Relaxed structures: TiNb

Films of TiNb with (110) faces were cut to different thicknesses. Each has the bulk's composition, and bare surfaces. The in-plane lattice was held at the bulk's, and all atoms relaxed.

TiNb (P4/mmm), relaxed in r2SCAN (our DFT code):
{"group": "P4/mmm", "cell": {"a": 3.467, "c": 2.91}, "sites": [["Nb", "1d", 0.5, 0.5, 0.5], ["Ti", "1a", 0, 0, 0]]}

TiNb (P4/mmm), relaxed in PBEsol (our DFT code):
{"group": "P4/mmm", "cell": {"a": 3.414, "c": 2.903}, "sites": [["Nb", "1d", 0.5, 0.5, 0.5], ["Ti", "1a", 0, 0, 0]]}

TiNb (P4/mmm), relaxed in SOGGA (VASP):
{"group": "P4/mmm", "cell": {"a": 3.4, "c": 2.9}, "sites": [["Nb", "1d", 0.5, 0.5, 0.5], ["Ti", "1a", 0, 0, 0]]}

TiNb (P4/mmm), relaxed in r2SCAN+SOC (our DFT code):
{"group": "P4/mmm", "cell": {"a": 3.466, "c": 2.913}, "sites": [["Nb", "1d", 0.5, 0.5, 0.5], ["Ti", "1a", 0, 0, 0]]}

The (110) surface of TiNb (P4/mmm), 7.2 Å film, relaxed in r2SCAN (our DFT code):
6
Lattice="2.9098 0 0 0 4.9032 0 0 0 17.8275" pbc="T T F"
Nb 1.455 0 6.501
Ti 0 2.452 6.632
Ti 0 0 8.914
Nb 1.455 2.452 8.914
Ti 0 2.452 11.195
Nb 1.455 0 11.326

The (110) surface of TiNb (P4/mmm), 7.2 Å film, relaxed in PBEsol (our DFT code):
6
Lattice="2.9033 0 0 0 4.8276 0 0 0 17.8275" pbc="T T F"
Nb 1.452 0 6.563
Ti 0 2.414 6.64
Ti 0 0 8.914
Nb 1.452 2.414 8.914
Ti 0 2.414 11.188
Nb 1.452 0 11.264

The (110) surface of TiNb (P4/mmm), 7.2 Å film, relaxed in SOGGA (VASP):
6
Lattice="2.8999 0 0 0 4.8078 0 0 0 17.8275" pbc="T T F"
Nb 1.45 0 6.569
Ti 0 2.404 6.64
Ti 0 0 8.914
Nb 1.45 2.404 8.914
Ti 0 2.404 11.187
Nb 1.45 0 11.259

The (110) surface of TiNb (P4/mmm), 7.2 Å film, relaxed in r2SCAN+SOC (our DFT code):
6
Lattice="2.9129 0 0 0 4.901 0 0 0 17.8275" pbc="T T F"
Nb 1.456 0 6.503
Ti 0 2.45 6.631
Ti 0 0 8.914
Nb 1.456 2.45 8.914
Ti 0 2.45 11.196
Nb 1.456 0 11.325

The (110) surface of TiNb (P4/mmm), 9.7 Å film, relaxed in r2SCAN (our DFT code):
8
Lattice="2.9098 0 0 0 4.9032 0 0 0 20.2413" pbc="T T F"
Nb 1.455 0 6.424
Ti 0 2.452 6.633
Ti 0 0 8.79
Nb 1.455 2.452 8.949
Nb 1.455 0 11.293
Ti 0 2.452 11.452
Ti 0 0 13.608
Nb 1.455 2.452 13.817

The (110) surface of TiNb (P4/mmm), 9.7 Å film, relaxed in PBEsol (our DFT code):
8
Lattice="2.9033 0 0 0 4.8276 0 0 0 20.2413" pbc="T T F"
Nb 1.452 0 6.543
Ti 0 2.414 6.647
Ti 0 0 8.866
Nb 1.452 2.414 8.932
Nb 1.452 0 11.309
Ti 0 2.414 11.375
Ti 0 0 13.594
Nb 1.452 2.414 13.698

The (110) surface of TiNb (P4/mmm), 9.7 Å film, relaxed in SOGGA (VASP):
8
Lattice="2.8999 0 0 0 4.8078 0 0 0 20.2413" pbc="T T F"
Nb 1.45 0 6.55
Ti 0 2.404 6.651
Ti 0 0 8.869
Nb 1.45 2.404 8.935
Nb 1.45 0 11.306
Ti 0 2.404 11.372
Ti 0 0 13.59
Nb 1.45 2.404 13.692

The (110) surface of TiNb (P4/mmm), 9.7 Å film, relaxed in r2SCAN+SOC (our DFT code):
8
Lattice="2.9129 0 0 0 4.901 0 0 0 20.2413" pbc="T T F"
Nb 1.456 0 6.429
Ti 0 2.45 6.632
Ti 0 0 8.794
Nb 1.456 2.45 8.948
Nb 1.456 0 11.294
Ti 0 2.45 11.447
Ti 0 0 13.609
Nb 1.456 2.45 13.812

The (110) surface of TiNb (P4/mmm), 12.1 Å film, relaxed in r2SCAN (our DFT code):
10
Lattice="2.9098 0 0 0 4.9032 0 0 0 22.655" pbc="T T F"
Nb 1.455 0 6.437
Ti 0 2.452 6.626
Ti 0 0 8.798
Nb 1.455 2.452 8.915
Nb 1.455 0 11.328
Ti 0 2.452 11.328
Nb 1.455 2.452 13.74
Ti 0 0 13.857
Ti 0 2.452 16.029
Nb 1.455 0 16.219

The (110) surface of TiNb (P4/mmm), 12.1 Å film, relaxed in PBEsol (our DFT code):
10
Lattice="2.9033 0 0 0 4.8276 0 0 0 22.655" pbc="T T F"
Nb 1.452 0 6.536
Ti 0 2.414 6.657
Ti 0 0 8.854
Nb 1.452 2.414 8.933
Nb 1.452 0 11.328
Ti 0 2.414 11.328
Nb 1.452 2.414 13.722
Ti 0 0 13.801
Ti 0 2.414 15.998
Nb 1.452 0 16.119

The (110) surface of TiNb (P4/mmm), 12.1 Å film, relaxed in SOGGA (VASP):
10
Lattice="2.8999 0 0 0 4.8078 0 0 0 22.655" pbc="T T F"
Nb 1.45 0 6.545
Ti 0 2.404 6.664
Ti 0 0 8.859
Nb 1.45 2.404 8.938
Nb 1.45 0 11.328
Ti 0 2.404 11.328
Nb 1.45 2.404 13.717
Ti 0 0 13.796
Ti 0 2.404 15.991
Nb 1.45 0 16.11

The (110) surface of TiNb (P4/mmm), 12.1 Å film, relaxed in r2SCAN+SOC (our DFT code):
10
Lattice="2.9129 0 0 0 4.901 0 0 0 22.655" pbc="T T F"
Nb 1.456 0 6.439
Ti 0 2.45 6.624
Ti 0 0 8.8
Nb 1.456 2.45 8.915
Nb 1.456 0 11.328
Ti 0 2.45 11.328
Nb 1.456 2.45 13.74
Ti 0 0 13.855
Ti 0 2.45 16.031
Nb 1.456 0 16.217

The (110) surface of TiNb (P4/mmm), 14.5 Å film, relaxed in r2SCAN (our DFT code):
12
Lattice="2.9098 0 0 0 4.9032 0 0 0 25.0688" pbc="T T F"
Nb 1.455 0 6.405
Ti 0 2.452 6.598
Ti 0 0 8.767
Nb 1.455 2.452 8.901
Nb 1.455 0 11.284
Ti 0 2.452 11.326
Ti 0 0 13.743
Nb 1.455 2.452 13.784
Nb 1.455 0 16.168
Ti 0 2.452 16.302
Ti 0 0 18.471
Nb 1.455 2.452 18.663

The (110) surface of TiNb (P4/mmm), 14.5 Å film, relaxed in PBEsol (our DFT code):
12
Lattice="2.9033 0 0 0 4.8276 0 0 0 25.0688" pbc="T T F"
Nb 1.452 0 6.526
Ti 0 2.414 6.642
Ti 0 0 8.855
Nb 1.452 2.414 8.924
Nb 1.452 0 11.32
Ti 0 2.414 11.313
Nb 1.452 2.414 13.749
Ti 0 0 13.756
Nb 1.452 0 16.145
Ti 0 2.414 16.214
Ti 0 0 18.426
Nb 1.452 2.414 18.543

The (110) surface of TiNb (P4/mmm), 14.5 Å film, relaxed in SOGGA (VASP):
12
Lattice="2.8999 0 0 0 4.8078 0 0 0 25.0688" pbc="T T F"
Nb 1.45 0 6.54
Ti 0 2.404 6.652
Ti 0 0 8.866
Nb 1.45 2.404 8.932
Nb 1.45 0 11.323
Ti 0 2.404 11.315
Nb 1.45 2.404 13.746
Ti 0 0 13.753
Nb 1.45 0 16.137
Ti 0 2.404 16.203
Ti 0 0 18.416
Nb 1.45 2.404 18.529

The (110) surface of TiNb (P4/mmm), 14.5 Å film, relaxed in r2SCAN+SOC (our DFT code):
12
Lattice="2.9129 0 0 0 4.901 0 0 0 25.0688" pbc="T T F"
Nb 1.456 0 6.409
Ti 0 2.45 6.597
Ti 0 0 8.771
Nb 1.456 2.45 8.901
Nb 1.456 0 11.285
Ti 0 2.45 11.326
Ti 0 0 13.743
Nb 1.456 2.45 13.784
Nb 1.456 0 16.168
Ti 0 2.45 16.298
Ti 0 0 18.472
Nb 1.456 2.45 18.659
